Relaxed structures: VSeSN3Cl2

In VSeSN3Cl2, every V atom was replaced by P, Ti, Mn or Fe. Each began in the structure of VSeSN3Cl2, and the atoms and the lattice relaxed within its symmetry.

VSeSN3Cl2 (P-1), relaxed in r2SCAN+rVV10 (VASP):
{"group": "P-1", "cell": {"a": 5.648, "b": 6.992, "c": 7.723, "alpha": 98.01, "beta": 98.1, "gamma": 97.56}, "sites": [["Cl", "2i", 0.1894, 0.3827, 0.7061], ["Cl", "2i", 0.378, 0.8708, 0.3244], ["N", "2i", 0.0225, 0.7584, 0.9285], ["N", "2i", 0.0637, 0.9266, 0.6417], ["N", "2i", 0.3538, 0.2996, 0.3513], ["S", "2i", 0.1806, 0.8873, 0.8274], ["Se", "2i", 0.2811, 0.3666, 0.1413], ["V", "2i", 0.2443, 0.1526, 0.4845]]}

TiSeSN3Cl2 (P-1), relaxed in rev-vdW-DF2 (VASP) (doubtful: two programs disagree under rev-vdW-DF2):
{"group": "P-1", "cell": {"a": 5.808, "b": 6.884, "c": 8.28, "alpha": 89.38, "beta": 78.61, "gamma": 72.89}, "sites": [["Cl", "2i", 0.2617, 0.1911, 0.7281], ["Cl", "2i", 0.3316, 0.7315, 0.0572], ["N", "2i", 0.0671, 0.1566, 0.3777], ["N", "2i", 0.0837, 0.3679, 0.104], ["N", "2i", 0.3874, 0.5922, 0.6902], ["S", "2i", 0.2213, 0.2095, 0.2153], ["Se", "2i", 0.2672, 0.754, 0.5477], ["Ti", "2i", 0.2675, 0.4683, 0.8784]]}

MnSeSN3Cl2 (P-1), spin-polarized, relaxed in rev-vdW-DF2 (VASP):
{"group": "P-1", "cell": {"a": 5.637, "b": 7.054, "c": 7.882, "alpha": 89.22, "beta": 80.85, "gamma": 73.6}, "sites": [["Cl", "2i", 0.2376, 0.2331, 0.7207], ["Cl", "2i", 0.3344, 0.7091, 0.0714], ["Mn", "2i", 0.2521, 0.4901, 0.8823], ["N", "2i", 0.0789, 0.122, 0.358], ["N", "2i", 0.083, 0.3678, 0.0982], ["N", "2i", 0.3806, 0.5956, 0.7014], ["S", "2i", 0.2291, 0.1918, 0.1978], ["Se", "2i", 0.2582, 0.7722, 0.5598]]}

FeSeSN3Cl2 (P-1), spin-polarized, relaxed in rev-vdW-DF2 (VASP) (doubtful):
{"group": "P-1", "cell": {"a": 5.56, "b": 7.052, "c": 7.741, "alpha": 88.99, "beta": 80.93, "gamma": 73.56}, "sites": [["Cl", "2i", 0.2236, 0.2544, 0.7029], ["Cl", "2i", 0.3408, 0.7074, 0.0752], ["Fe", "2i", 0.2554, 0.4922, 0.8857], ["N", "2i", 0.0821, 0.112, 0.3532], ["N", "2i", 0.0858, 0.3659, 0.0939], ["N", "2i", 0.3767, 0.6029, 0.7037], ["S", "2i", 0.2326, 0.188, 0.1923], ["Se", "2i", 0.2596, 0.7786, 0.5589]]}

PSeSN3Cl2 (P-1), held on the lattice of VSeSN3Cl2, relaxed in r2SCAN+rVV10 (VASP):
{"group": "P-1", "cell": {"a": 5.649, "b": 6.998, "c": 7.72, "alpha": 98.11, "beta": 98.01, "gamma": 97.58}, "sites": [["Cl", "2i", 0.0102, 0.3712, 0.6734], ["Cl", "2i", 0.4684, 0.2122, 0.8136], ["N", "2i", 0.0765, 0.9407, 0.6164], ["N", "2i", 0.0862, 0.2358, 0.1333], ["N", "2i", 0.3954, 0.2217, 0.4635], ["P", "2i", 0.1789, 0.1569, 0.5651], ["S", "2i", 0.1453, 0.877, 0.8188], ["Se", "2i", 0.3754, 0.3045, 0.2574]]}

PSeSN3Cl2 (P-1), held on the lattice of VSeSN3Cl2, relaxed in rev-vdW-DF2 (VASP):
{"group": "P-1", "cell": {"a": 5.666, "b": 7.173, "c": 7.706, "alpha": 100.8, "beta": 97.35, "gamma": 98.49}, "sites": [["Cl", "2i", 0.0153, 0.3778, 0.6753], ["Cl", "2i", 0.4726, 0.2288, 0.815], ["N", "2i", 0.0688, 0.2264, 0.132], ["N", "2i", 0.0793, 0.9474, 0.6161], ["N", "2i", 0.3978, 0.218, 0.4587], ["P", "2i", 0.1814, 0.1594, 0.5656], ["S", "2i", 0.16, 0.8882, 0.8162], ["Se", "2i", 0.3661, 0.2984, 0.2525]]}
